Crystal record: Ti6VMoC6N2 (Pm)

Ti6VMoC6N2 was built from Ti3MoC3N (R3m; itself made from Ti4C3N by substitution) by replacing 50% of the Mo by V in an ordered pattern.

Structure relaxed by r2SCAN in our DFT code. Also run on that structure: the hybrid HSE06 (our DFT code). Relaxed separately: PBEsol (our DFT code) and the machine-learned potential PET-OMAD-S.

Computing times, on virtual CPUs of a shared AMD EPYC server
Method | k-points | One run
r2SCAN (our DFT code) | 10×6×3 | 2.2 min on 1 CPU
r2SCAN (VASP) | 10×6×3 | not given
PBEsol (our DFT code) | 10×6×3 | 74 s on 1 CPU
r2SCAN+SOC (our DFT code) | 10×6×3 | 5.2 min on 6 CPUs
HSE06 (our DFT code) | 10×6×3 | 3.4 min on 6 CPUs
PET-OMAD-S | n/a | under 1 s on 1 CPU
One run is the wall time to compute the 16-atom cell from scratch, at fixed geometry with those k-points, plus any analysis of its bands, orbitals and charges, which differs between methods.

The formation energy's elemental references include diamond-cubic C. HSE06 tends to make a metal's bands too wide and its moments too large, so a GGA is often nearer to measurement. The density of states is a broadened average over interpolated bands, and can be 20% or more from the value at the Fermi level itself.

The crystal is monoclinic (Pm). Its primitive cell in POSCAR format:
Ti6VMoC6N2
1.0
0 -1.5148 2.6238
-0.0006 -4.5418 -2.6222
9.8925 1.5149 0.8747
C N Ti V Mo
6 2 6 1 1
Direct
0 0.7555 0.2488
0.5 0.2448 0.2511
0.5 0.0037 0.4959
0 0.494 0.4984
0 0.2503 0.7524
0.5 0.7511 0.7518
0 0.0011 0.0007
0.5 0.4996 0.0012
0 0.8754 0.6233
0.5 0.3732 0.6227
0.5 0.1249 0.874
0 0.6247 0.8742
0.5 0.8778 0.1293
0 0.3747 0.1284
0 0.1249 0.374
0.5 0.6241 0.3736

Method | Formation energy (eV/atom) | Volume per atom (Å³) | Bulk modulus (GPa) | Density of states within 0.4 eV of E_F (states/eV per atom)
r2SCAN | −1.116 | 9.82 | n/a | 0.34
HSE06 | n/a | n/a | n/a | 0.27
PBEsol | −1.045 | 9.61 | n/a | 0.35
PET-OMAD-S | −1.070 | 9.60 | 265 | n/a

It has no band gap in r2SCAN. It has none in HSE06 either.

At 0 K, PBEsol finds no imaginary vibration at the zone centre, though PET-OMAD-S finds it unstable, with imaginary vibration in a supercell of 64 atoms (down to 95i cm⁻¹).